Relaxed structures: Pb3ZrTi2O9

A uniaxial stress strained Pb3ZrTi2O9 along [001]. Positive strain is tensile. Indices refer to the conventional cell of the ordered crystal (Pm). On the tetragonal axes of the simpler crystal in which Ti and Zr aren't told apart, [001] is of the type <201>. The atoms and the rest of the lattice relaxed, so that the only stress is the imposed one.

Pb3ZrTi2O9 (Pm), -1.6% uniaxial strain along [001], relaxed in PBEsol (Quantum ESPRESSO):
{"group": "Pm", "cell": {"a": 5.832, "b": 3.978, "c": 8.786, "beta": 105.01}, "sites": [["O", "1a", 0.1638, 0, 0.343], ["O", "1a", 0.475, 0, 0.9951], ["O", "1a", 0.8346, 0, 0.6646], ["O", "1b", 0.1699, 0.5, 0.8356], ["O", "1b", 0.3158, 0.5, 0.1703], ["O", "1b", 0.4897, 0.5, 0.5015], ["O", "1b", 0.6723, 0.5, 0.8233], ["O", "1b", 0.8537, 0.5, 0.1806], ["O", "1b", 0.9927, 0.5, 0.5006], ["Pb", "1a", 0.0771, 0, 0.0446], ["Pb", "1a", 0.426, 0, 0.6822], ["Pb", "1a", 0.7586, 0, 0.376], ["Ti", "1b", 0.2081, 0.5, 0.3575], ["Ti", "1b", 0.8958, 0.5, 0.6937], ["Zr", "1b", 0.5474, 0.5, 0.0215]]}

Pb3ZrTi2O9 (Pm), -0.8% uniaxial strain along [001], relaxed in PBEsol (Quantum ESPRESSO):
{"group": "Pm", "cell": {"a": 5.812, "b": 3.97, "c": 8.865, "beta": 105.24}, "sites": [["O", "1a", 0.1645, 0, 0.3423], ["O", "1a", 0.4745, 0, 0.9937], ["O", "1a", 0.8337, 0, 0.6633], ["O", "1b", 0.1695, 0.5, 0.8347], ["O", "1b", 0.3184, 0.5, 0.1713], ["O", "1b", 0.4909, 0.5, 0.5017], ["O", "1b", 0.6726, 0.5, 0.8234], ["O", "1b", 0.8545, 0.5, 0.1801], ["O", "1b", 0.9938, 0.5, 0.5008], ["Pb", "1a", 0.0764, 0, 0.0469], ["Pb", "1a", 0.4245, 0, 0.6832], ["Pb", "1a", 0.7571, 0, 0.3772], ["Ti", "1b", 0.2084, 0.5, 0.3575], ["Ti", "1b", 0.8946, 0.5, 0.6931], ["Zr", "1b", 0.547, 0.5, 0.021]]}

Pb3ZrTi2O9 (Pm), +0.8% uniaxial strain along [001], relaxed in PBEsol (Quantum ESPRESSO):
{"group": "Pm", "cell": {"a": 5.778, "b": 3.954, "c": 9.008, "beta": 105.08}, "sites": [["O", "1a", 0.1645, 0, 0.339], ["O", "1a", 0.4764, 0, 0.9874], ["O", "1a", 0.834, 0, 0.6608], ["O", "1b", 0.1709, 0.5, 0.8312], ["O", "1b", 0.323, 0.5, 0.1723], ["O", "1b", 0.4916, 0.5, 0.5], ["O", "1b", 0.673, 0.5, 0.8225], ["O", "1b", 0.8555, 0.5, 0.177], ["O", "1b", 0.9941, 0.5, 0.4995], ["Pb", "1a", 0.0732, 0, 0.0546], ["Pb", "1a", 0.4229, 0, 0.69], ["Pb", "1a", 0.7524, 0, 0.3818], ["Ti", "1b", 0.2089, 0.5, 0.3593], ["Ti", "1b", 0.8944, 0.5, 0.6934], ["Zr", "1b", 0.5457, 0.5, 0.0215]]}

Pb3ZrTi2O9 (Pm), +1.6% uniaxial strain along [001], relaxed in PBEsol (Quantum ESPRESSO):
{"group": "Pm", "cell": {"a": 5.759, "b": 3.948, "c": 9.08, "beta": 105.04}, "sites": [["O", "1a", 0.1648, 0, 0.3373], ["O", "1a", 0.4802, 0, 0.9834], ["O", "1a", 0.8349, 0, 0.6594], ["O", "1b", 0.1721, 0.5, 0.8294], ["O", "1b", 0.3257, 0.5, 0.1728], ["O", "1b", 0.4928, 0.5, 0.4986], ["O", "1b", 0.6734, 0.5, 0.8217], ["O", "1b", 0.8564, 0.5, 0.1746], ["O", "1b", 0.9946, 0.5, 0.4987], ["Pb", "1a", 0.0692, 0, 0.0589], ["Pb", "1a", 0.4216, 0, 0.6942], ["Pb", "1a", 0.7488, 0, 0.3846], ["Ti", "1b", 0.2087, 0.5, 0.3606], ["Ti", "1b", 0.8937, 0.5, 0.6938], ["Zr", "1b", 0.5435, 0.5, 0.0221]]}

Pb3ZrTi2O9 (Pm), +1.6% uniaxial strain along [001], other dimensions held, relaxed in PBEsol (Quantum ESPRESSO):
{"group": "Pm", "cell": {"a": 5.794, "b": 3.965, "c": 9.079, "beta": 105.7}, "sites": [["O", "1a", 0.164, 0, 0.3383], ["O", "1a", 0.4793, 0, 0.9857], ["O", "1a", 0.8333, 0, 0.6598], ["O", "1b", 0.1705, 0.5, 0.8302], ["O", "1b", 0.3255, 0.5, 0.1732], ["O", "1b", 0.4914, 0.5, 0.4997], ["O", "1b", 0.6737, 0.5, 0.8224], ["O", "1b", 0.8564, 0.5, 0.1748], ["O", "1b", 0.9941, 0.5, 0.4991], ["Pb", "1a", 0.0713, 0, 0.0577], ["Pb", "1a", 0.4246, 0, 0.692], ["Pb", "1a", 0.7526, 0, 0.3834], ["Ti", "1b", 0.2082, 0.5, 0.3595], ["Ti", "1b", 0.8927, 0.5, 0.6932], ["Zr", "1b", 0.5429, 0.5, 0.0212]]}
